Crystal record: Pb2H2O2ClBr (P3m1)

Pb2H2O2ClBr was built from Sr2H2O2ClBr (P3m1) by replacing Sr by Pb.

How was it computed?
The geometry is from r2SCAN (VASP, 520 eV cutoff) under symmetry constraints. Single-point runs followed with the hybrid HSE06 (VASP). Values from PBEsol (VASP) and the machine-learned potential MACE-MPA-0 follow a separate relaxation.

Computing times, on virtual CPUs of a shared Intel Xeon server
Method | k-points | One run
r2SCAN (VASP) | 7×7×2 | 1.9 min on 1 CPU
PBEsol (VASP) | 7×7×2 | 59 s on 1 CPU
TASK (VASP) | 7×7×2 | 1.9 min on 1 CPU
SCAN (VASP) | 7×7×2 | 1.8 min on 1 CPU
HSE06 (VASP) | 4×4×1 | 99 s on 2 CPUs
DD-RSH-CAM (VASP) | 4×4×1 | 1.8 min on 2 CPUs
HSE06+BSE (VASP) | 7×7×3 | 8.8 min on 16 CPUs
MACE-MPA-0 | n/a | under 1 s on 1 CPU
One run is the wall time to compute the 8-atom cell from scratch, at fixed geometry with those k-points, plus any analysis of its bands, orbitals and charges, which differs between methods. One run of DD-RSH-CAM (VASP) leaves out the run for its permittivity. The time of a method with +BSE in its name includes its semilocal bands and screening, but not the run whose gap it borrows.

Spin-orbit coupling is left out of the properties listed below, though the crystal holds Pb. The formation energy's elemental references include the Br2 molecule. Optical values are for the mean permittivity over polarisations, from direct transitions, broadened by 0.1 eV or more, and lack excitons, local fields and phonons. They have a k-mesh of their own (10×10×4), which can leave them a few per cent off. For HSE06 they come from the transitions of r2SCAN, all moved by the difference between the direct gaps, which can jump by a few tenths of an eV where that gap changes its k-point or its bands. The onset of absorption is not the band gap. In tests on known crystals, it was typically 23% too low in PBEsol and 8% too low in r2SCAN, but 9% too high with the hybrid HSE06. In tests on transparent crystals, the index at 589 nm was typically 11% too high in PBEsol and 6% too high in r2SCAN, and 3 or 4% off with the hybrid HSE06.

Where are the atoms?
The crystal is trigonal (P3m1). Its primitive cell in extended XYZ format, in Å:
8
Lattice="4.1919 0 0 -2.096 3.6303 0 0 0 10.247" pbc="T T T"
H 2.096 1.21 3.317
H 2.096 1.21 8.596
O 2.096 1.21 4.289
O 2.096 1.21 9.569
Cl 0 2.42 1.939
Br 0 0 7.079
Pb 0 0 10.217
Pb 0 2.42 4.938

What does the calculation predict?
Property | r2SCAN | HSE06 | PBEsol | MACE-MPA-0
Band gap (eV) | 3.41 | 4.04 | 2.88 | n/a
Formation energy (eV/atom) | −1.225 | n/a | −1.144 | −1.249
Volume per atom (Å³) | 19.49 | n/a | 18.93 | 20.40
Onset of strong absorption (10 per μm), in eV | 3.98 | 4.55 | 3.45 | n/a
Reflectance at 589 nm (%) | 14.5 | 13.0 | 17.7 | n/a
Refractive index at 589 nm | 2.23 | 2.13 | 2.45 | n/a

In r2SCAN the gap is indirect; the valence edge is mainly O p, Pb s and Br p; the conduction edge is mainly Pb p. Excitons were added by the Bethe-Salpeter equation (HSE06+BSE, in VASP), on PBEsol bands moved rigidly to the gap of HSE06. The equation's k-mesh and limited bands can put its refractive index 5% off, or 10% near the absorption edge. HSE06's gap is often 1 to 3 eV too narrow in a wide-gap crystal, and about 1 eV in a thin film, which puts the excitons too low by as much, and an index up to 15% too high. In HSE06+BSE, the mean refractive index at 589 nm is 2.42.

What is known of its stability?
At 0 K, PBEsol finds no imaginary vibration at the zone centre.